Relaxed structures: VB2

The amount of Co in VB2 was varied, by putting it in place of one V atom in cells of 24 and 12 atoms. In each cell the atoms and the lattice relaxed.

Co substituting for V in VB2 (P6/mmm), 25% Co, relaxed in r2SCAN (VASP):
12
Lattice="-2.9778 -0.0015 -3.019 2.9778 0.0015 -3.019 2.9752 -5.1884 0" pbc="T T T"
B 1.473 -4.361 -4.519
B 2.961 -3.472 -4.484
B -0.017 -1.745 -4.531
B 1.472 -0.882 -4.515
Co -0.005 -4.863 -3.007
V 1.496 -2.614 -3.007
V 4.426 -2.614 -3.007
V -0.019 -0.055 -3.007
B 1.473 -4.361 -1.494
B 2.961 -3.472 -1.53
B -0.017 -1.745 -1.483
B 1.472 -0.882 -1.499

Co substituting for V in VB2 (P6/mmm), 25% Co, relaxed in PBEsol (Quantum ESPRESSO):
12
Lattice="-2.9737 0.0004 -2.9832 2.9737 -0.0003 -2.9832 2.9743 -5.1813 0.0001" pbc="T T T"
B 1.473 -4.351 -4.462
B -0.014 -1.74 -4.478
B 1.473 -0.879 -4.463
B 2.96 -3.466 -4.428
Co -0.017 -4.871 -2.971
V 1.493 -2.611 -2.971
V 4.427 -2.611 -2.971
V -0.013 -0.056 -2.971
B 1.473 -4.351 -1.48
B 2.96 -3.466 -1.515
B -0.014 -1.74 -1.464
B 1.473 -0.879 -1.479

Co substituting for V in VB2 (P6/mmm), 25% Co, relaxed in MS-B86bl (VASP):
12
Lattice="-2.9871 -0.0001 -3.0254 2.9871 0.0001 -3.0254 2.9869 -5.1946 0" pbc="T T T"
B 1.479 -4.361 -4.526
B 2.973 -3.476 -4.493
B -0.015 -1.742 -4.539
B 1.479 -0.878 -4.526
Co -0.013 -4.909 -3.013
V 1.499 -2.615 -3.013
V 4.446 -2.616 -3.013
V -0.015 -0.049 -3.013
B 1.479 -4.361 -1.5
B 2.973 -3.476 -1.533
B -0.015 -1.742 -1.487
B 1.479 -0.878 -1.501
